Crystal record: CaHgBi (P-62m)

CaHgBi was modelled from CaHgAs (P-62m; itself made from CaAgAs by substitution) by replacing As by P, then replacing P by Bi.

How was it computed?
PBEsol: plane-wave DFT (VASP), gave the structure
MACE-MPA-0: machine-learned potential, relaxed for itself

Computing times, on virtual CPUs of a shared server
Method | k-points | One run
PBEsol (VASP) | 5×5×8 | 4.6 min on 1 CPU
MACE-MPA-0 | n/a | under 1 s on 1 CPU
One run is the wall time to compute the 9-atom cell from scratch, at fixed geometry with those k-points, plus any analysis of its bands, orbitals and charges, which differs between methods.

A machine-learned potential finds that this structure, once disturbed, distorts and gains at least 6 meV per atom. The density of states is a broadened average over interpolated bands, and can be 20% or more from the value at the Fermi level itself.

Where are the atoms?
The crystal is hexagonal (P-62m). Its primitive cell in fractional coordinates:
a, b, c = 8.157, 8.157, 4.509 Å; α, β, γ = 90°, 90°, 120°
Ca 0 0.5962 0.5
Ca 0.4038 0.4038 0.5
Ca 0.5962 0 0.5
Bi 0 0 0.5
Bi 0.3333 0.6667 0
Bi 0.6667 0.3333 0
Hg 0 0.2579 0
Hg 0.7421 0.7421 0
Hg 0.2579 0 0

What is known of its stability?
At 0 K, MACE-MPA-0 finds it unstable, with imaginary vibration at the zone centre (down to 27i cm⁻¹).

What does the calculation predict?
Formation energy (eV/atom): PBEsol gives −0.536, MACE-MPA-0 gives −0.492
Volume per atom (Å³): PBEsol gives 28.87, MACE-MPA-0 gives 30.87
Density of states at E_F (states/eV per atom): PBEsol gives 0.35

It has no band gap in PBEsol.